Relaxed structures: PbCd2F6

Biaxial strain was applied to PbCd2F6 in the (001) plane. Positive strain is tensile. The atoms and the rest of the lattice relaxed, so that the only stress is the imposed one.

PbCd2F6 (I4/mmm), -1.5% biaxial strain in the (001) plane, relaxed in PBE (GPAW):
{"group": "I4/mmm", "cell": {"a": 3.903, "c": 17.338}, "sites": [["Cd", "4e", 0, 0, 0.3282], ["F", "4d", 0, 0.5, 0.25], ["F", "8g", 0, 0.5, 0.0928], ["Pb", "2a", 0, 0, 0]]}

PbCd2F6 (I4/mmm), +1.5% biaxial strain in the (001) plane, relaxed in PBE (GPAW):
{"group": "I4/mmm", "cell": {"a": 4.021, "c": 16.951}, "sites": [["Cd", "4e", 0, 0, 0.3284], ["F", "4d", 0, 0.5, 0.25], ["F", "8g", 0, 0.5, 0.0922], ["Pb", "2a", 0, 0, 0]]}

PbCd2F6 (I4/mmm), +3% biaxial strain in the (001) plane, relaxed in PBE (GPAW):
{"group": "I4/mmm", "cell": {"a": 4.081, "c": 16.778}, "sites": [["Cd", "4e", 0, 0, 0.3285], ["F", "4d", 0, 0.5, 0.25], ["F", "8g", 0, 0.5, 0.0918], ["Pb", "2a", 0, 0, 0]]}

PbCd2F6 (I4/mmm), +3% biaxial strain in the (001) plane, other dimensions held, relaxed in PBE (GPAW):
{"group": "I4/mmm", "cell": {"a": 4.081, "c": 17.138}, "sites": [["Cd", "4e", 0, 0, 0.3285], ["F", "4d", 0, 0.5, 0.25], ["F", "8g", 0, 0.5, 0.0919], ["Pb", "2a", 0, 0, 0]]}
